Relaxed structures: AgHF2

Films of AgHF2 with (11-20) faces were cut to different thicknesses. Each has the bulk's composition, and bare surfaces. Indices refer to the conventional cell of the ordered crystal (R-3m). The in-plane lattice was held at the bulk's, and all atoms relaxed.

The (11-20) surface of AgHF2 (R-3m), 3.7 Å film, relaxed in PBEsol (Quantum ESPRESSO):
8
Lattice="6.3373 -0.0194 0 -1.9747 4.7418 0 0 0 14.8578" pbc="T T F"
F 0.019 1.824 6.476
H -0.987 2.371 6.46
F 4.344 2.898 6.476
Ag 2.181 2.361 6.789
Ag 0 0 8.069
H 3.169 -0.01 8.397
F 2.163 0.537 8.381
F 2.2 4.185 8.381

The (11-20) surface of AgHF2 (R-3m), 5.6 Å film, relaxed in PBEsol (Quantum ESPRESSO):
12
Lattice="6.3373 -0.0194 0 -1.9747 4.7418 0 0 0 16.7157" pbc="T T F"
F 0.014 1.806 6.587
H -0.987 2.371 6.572
Ag 2.181 2.361 6.587
F 4.349 2.916 6.587
Ag 0 0 8.358
H 3.169 -0.01 8.358
F 2.255 0.668 8.358
F 2.108 4.055 8.358
F 0.014 1.806 10.128
H -0.987 2.371 10.144
Ag 2.181 2.361 10.129
F 4.349 2.916 10.128

The (11-20) surface of AgHF2 (R-3m), 7.4 Å film, relaxed in PBEsol (Quantum ESPRESSO):
16
Lattice="6.3373 -0.0194 0 -1.9747 4.7418 0 0 0 18.5735" pbc="T T F"
F 0.01 1.803 6.529
H -0.987 2.371 6.519
F 4.352 2.919 6.529
Ag 2.181 2.361 6.735
Ag 0 0 8.175
H 3.169 -0.01 8.534
F 2.291 0.721 8.53
F 2.072 4.002 8.53
F -0.109 1.64 10.044
H -0.987 2.371 10.039
F 4.472 3.082 10.044
Ag 2.181 2.361 10.398
Ag 0 0 11.839
F 2.171 0.558 12.044
F 2.192 4.164 12.044
H 3.169 -0.01 12.055

The (11-20) surface of AgHF2 (R-3m), 9.3 Å film, relaxed in PBEsol (Quantum ESPRESSO):
20
Lattice="6.3373 -0.0194 0 -1.9747 4.7418 0 0 0 20.4314" pbc="T T F"
F 0.009 1.799 6.576
H -0.987 2.371 6.562
Ag 2.181 2.361 6.619
F 4.353 2.923 6.576
Ag 0 0 8.301
H 3.169 -0.01 8.422
F 2.284 0.71 8.416
F 2.079 4.012 8.416
F -0.141 1.597 10.216
H -0.987 2.371 10.216
Ag 2.181 2.361 10.216
F 4.503 3.126 10.216
H 3.169 -0.01 12.009
F 2.284 0.71 12.016
F 2.079 4.012 12.016
Ag 0 0 12.131
Ag 2.181 2.361 13.812
F 0.009 1.799 13.856
H -0.987 2.371 13.87
F 4.353 2.923 13.856
